Relaxed structures: Ru2PtNi

In Ru2PtNi, every Ru atom was replaced by Cu or Ir. Each began in the structure of Ru2PtNi, and the atoms and the lattice relaxed within its symmetry.

Ru2PtNi (Pmmm), relaxed in PBEsol (VASP):
{"group": "Pmmm", "cell": {"a": 2.652, "b": 3.765, "c": 5.246}, "sites": [["Ni", "1h", 0.5, 0.5, 0.5], ["Pt", "1f", 0.5, 0.5, 0], ["Ru", "2q", 0, 0, 0.2679]]}

Ru2PtNi (Pmmm), relaxed in SG4 (VASP):
{"group": "Pmmm", "cell": {"a": 2.651, "b": 3.765, "c": 5.244}, "sites": [["Ni", "1h", 0.5, 0.5, 0.5], ["Pt", "1f", 0.5, 0.5, 0], ["Ru", "2q", 0, 0, 0.2673]]}

Ru2PtNi (Pmmm), relaxed in vdW-DF-C09 (SIESTA):
{"group": "Pmmm", "cell": {"a": 2.66, "b": 3.759, "c": 5.27}, "sites": [["Ni", "1h", 0.5, 0.5, 0.5], ["Pt", "1f", 0.5, 0.5, 0], ["Ru", "2q", 0, 0, 0.2678]]}

Cu2PtNi (Pmmm), relaxed in r2SCAN (VASP):
{"group": "Pmmm", "cell": {"a": 2.663, "b": 3.558, "c": 5.197}, "sites": [["Cu", "2q", 0, 0, 0.2655], ["Ni", "1h", 0.5, 0.5, 0.5], ["Pt", "1f", 0.5, 0.5, 0]]}

Cu2PtNi (Pmmm), relaxed in vdW-DF-C09 (SIESTA):
{"group": "Pmmm", "cell": {"a": 2.658, "b": 3.52, "c": 5.212}, "sites": [["Cu", "2q", 0, 0, 0.2657], ["Ni", "1h", 0.5, 0.5, 0.5], ["Pt", "1f", 0.5, 0.5, 0]]}

Ir2PtNi (Pmmm), relaxed in PBEsol (VASP):
{"group": "Pmmm", "cell": {"a": 2.702, "b": 3.715, "c": 5.374}, "sites": [["Ir", "2q", 0, 0, 0.2616], ["Ni", "1h", 0.5, 0.5, 0.5], ["Pt", "1f", 0.5, 0.5, 0]]}

Ir2PtNi (Pmmm), relaxed in SG4 (VASP):
{"group": "Pmmm", "cell": {"a": 2.7, "b": 3.713, "c": 5.37}, "sites": [["Ir", "2q", 0, 0, 0.2613], ["Ni", "1h", 0.5, 0.5, 0.5], ["Pt", "1f", 0.5, 0.5, 0]]}

Ir2PtNi (Pmmm), relaxed in vdW-DF-C09 (SIESTA):
{"group": "Pmmm", "cell": {"a": 2.708, "b": 3.704, "c": 5.395}, "sites": [["Ir", "2q", 0, 0, 0.2624], ["Ni", "1h", 0.5, 0.5, 0.5], ["Pt", "1f", 0.5, 0.5, 0]]}

Cu2PtNi (Pmmm), held on the lattice of Ru2PtNi, spin-polarized, relaxed in PBEsol (VASP):
{"group": "Pmmm", "cell": {"a": 2.652, "b": 3.765, "c": 5.246}, "sites": [["Cu", "2q", 0, 0, 0.261], ["Ni", "1h", 0.5, 0.5, 0.5], ["Pt", "1f", 0.5, 0.5, 0]]}

Cu2PtNi (Pmmm), held on the lattice of Ru2PtNi, spin-polarized, relaxed in r2SCAN (VASP) (doubtful):
{"group": "Pmmm", "cell": {"a": 2.667, "b": 3.79, "c": 5.279}, "sites": [["Cu", "2q", 0, 0, 0.2604], ["Ni", "1h", 0.5, 0.5, 0.5], ["Pt", "1f", 0.5, 0.5, 0]]}

Cu2PtNi (Pmmm), held on the lattice of Ru2PtNi, spin-polarized, relaxed in vdW-DF-C09 (SIESTA):
{"group": "Pmmm", "cell": {"a": 2.66, "b": 3.76, "c": 5.269}, "sites": [["Cu", "2q", 0, 0, 0.2624], ["Ni", "1h", 0.5, 0.5, 0.5], ["Pt", "1f", 0.5, 0.5, 0]]}
